Relaxed structures: Ti2AlC

In Ti2AlC, every Ti atom was replaced by Zr, Nb or Hf. Each began in the structure of Ti2AlC, and the atoms and the lattice relaxed within its symmetry.

Ti2AlC (R3m), relaxed in OFR2 (VASP):
{"group": "R3m", "cell": {"a": 3.041, "c": 20.568}, "sites": [["Al", "3a", 0, 0, 0.5553], ["C", "3a", 0, 0, 0.3879], ["Ti", "3a", 0, 0, 0.7778], ["Ti", "3a", 0, 0, 0.9995]]}

Ti2AlC (R3m), relaxed in HSE12 (our DFT code):
{"group": "R3m", "cell": {"a": 3.033, "c": 20.534}, "sites": [["Al", "3a", 0, 0, 0.5551], ["C", "3a", 0, 0, 0.3878], ["Ti", "3a", 0, 0, 0.0002], ["Ti", "3a", 0, 0, 0.7774]]}

Zr2AlC (R3m), relaxed in r2SCAN (our DFT code):
{"group": "R3m", "cell": {"a": 3.307, "c": 22.029}, "sites": [["Al", "3a", 0, 0, 0.5553], ["C", "3a", 0, 0, 0.3877], ["Zr", "3a", 0, 0, 0.7796], ["Zr", "3a", 0, 0, 0.9978]]}

Zr2AlC (R3m), relaxed in PBEsol (our DFT code):
{"group": "R3m", "cell": {"a": 3.28, "c": 21.88}, "sites": [["Al", "3a", 0, 0, 0.4447], ["C", "3a", 0, 0, 0.6121], ["Zr", "3a", 0, 0, 0.0021], ["Zr", "3a", 0, 0, 0.2206]]}

Zr2AlC (R3m), relaxed in OFR2 (VASP):
{"group": "R3m", "cell": {"a": 3.295, "c": 21.891}, "sites": [["Al", "3a", 0, 0, 0.5554], ["C", "3a", 0, 0, 0.3877], ["Zr", "3a", 0, 0, 0.7799], ["Zr", "3a", 0, 0, 0.9975]]}

Zr2AlC (R3m), relaxed in HSE06 (our DFT code):
{"group": "R3m", "cell": {"a": 3.296, "c": 21.971}, "sites": [["Al", "3a", 0, 0, 0.4447], ["C", "3a", 0, 0, 0.6123], ["Zr", "3a", 0, 0, 0.0019], ["Zr", "3a", 0, 0, 0.2207]]}

Zr2AlC (R3m), relaxed in HSE12 (our DFT code):
{"group": "R3m", "cell": {"a": 3.294, "c": 21.953}, "sites": [["Al", "3a", 0, 0, 0.5552], ["C", "3a", 0, 0, 0.3877], ["Zr", "3a", 0, 0, 0.7794], ["Zr", "3a", 0, 0, 0.9982]]}

Nb2AlC (R3m), relaxed in OFR2 (VASP):
{"group": "R3m", "cell": {"a": 3.084, "c": 20.946}, "sites": [["Al", "3a", 0, 0, 0.5558], ["C", "3a", 0, 0, 0.3881], ["Nb", "3a", 0, 0, 0.7816], ["Nb", "3a", 0, 0, 0.995]]}

Nb2AlC (R3m), relaxed in HSE06 (our DFT code):
{"group": "R3m", "cell": {"a": 3.086, "c": 20.932}, "sites": [["Al", "3a", 0, 0, 0.4442], ["C", "3a", 0, 0, 0.6119], ["Nb", "3a", 0, 0, 0.0041], ["Nb", "3a", 0, 0, 0.2194]]}

Nb2AlC (R3m), relaxed in HSE12 (our DFT code):
{"group": "R3m", "cell": {"a": 3.081, "c": 20.915}, "sites": [["Al", "3a", 0, 0, 0.4442], ["C", "3a", 0, 0, 0.6119], ["Nb", "3a", 0, 0, 0.0041], ["Nb", "3a", 0, 0, 0.2194]]}

Hf2AlC (R3m), relaxed in OFR2 (VASP):
{"group": "R3m", "cell": {"a": 3.24, "c": 21.561}, "sites": [["Al", "3a", 0, 0, 0.4447], ["C", "3a", 0, 0, 0.6124], ["Hf", "3a", 0, 0, 0.0025], ["Hf", "3a", 0, 0, 0.22]]}

Hf2AlC (R3m), relaxed in HSE06 (our DFT code):
{"group": "R3m", "cell": {"a": 3.259, "c": 21.69}, "sites": [["Al", "3a", 0, 0, 0.5553], ["C", "3a", 0, 0, 0.3876], ["Hf", "3a", 0, 0, 0.7796], ["Hf", "3a", 0, 0, 0.998]]}

Hf2AlC (R3m), relaxed in HSE12 (our DFT code):
{"group": "R3m", "cell": {"a": 3.258, "c": 21.678}, "sites": [["Al", "3a", 0, 0, 0.4448], ["C", "3a", 0, 0, 0.6124], ["Hf", "3a", 0, 0, 0.002], ["Hf", "3a", 0, 0, 0.2203]]}

Zr2AlC (R3m), held on the lattice of Ti2AlC, relaxed in r2SCAN (our DFT code):
{"group": "R3m", "cell": {"a": 3.049, "c": 20.666}, "sites": [["Al", "3a", 0, 0, 0.4447], ["C", "3a", 0, 0, 0.6118], ["Zr", "3a", 0, 0, 0.0067], ["Zr", "3a", 0, 0, 0.2162]]}

Zr2AlC (R3m), held on the lattice of Ti2AlC, relaxed in PBEsol (our DFT code):
{"group": "R3m", "cell": {"a": 3.032, "c": 20.53}, "sites": [["Al", "3a", 0, 0, 0.4447], ["C", "3a", 0, 0, 0.6118], ["Zr", "3a", 0, 0, 0.0067], ["Zr", "3a", 0, 0, 0.2162]]}

Zr2AlC (R3m), held on the lattice of Ti2AlC, relaxed in OFR2 (VASP):
{"group": "R3m", "cell": {"a": 3.041, "c": 20.569}, "sites": [["Al", "3a", 0, 0, 0.5552], ["C", "3a", 0, 0, 0.3881], ["Zr", "3a", 0, 0, 0.7841], ["Zr", "3a", 0, 0, 0.993]]}

Zr2AlC (R3m), held on the lattice of Ti2AlC, relaxed in HSE06 (our DFT code):
{"group": "R3m", "cell": {"a": 3.038, "c": 20.572}, "sites": [["Al", "3a", 0, 0, 0.4447], ["C", "3a", 0, 0, 0.6118], ["Zr", "3a", 0, 0, 0.0063], ["Zr", "3a", 0, 0, 0.2166]]}

Zr2AlC (R3m), held on the lattice of Ti2AlC, relaxed in HSE12 (our DFT code):
{"group": "R3m", "cell": {"a": 3.033, "c": 20.535}, "sites": [["Al", "3a", 0, 0, 0.4447], ["C", "3a", 0, 0, 0.6118], ["Zr", "3a", 0, 0, 0.0062], ["Zr", "3a", 0, 0, 0.2167]]}
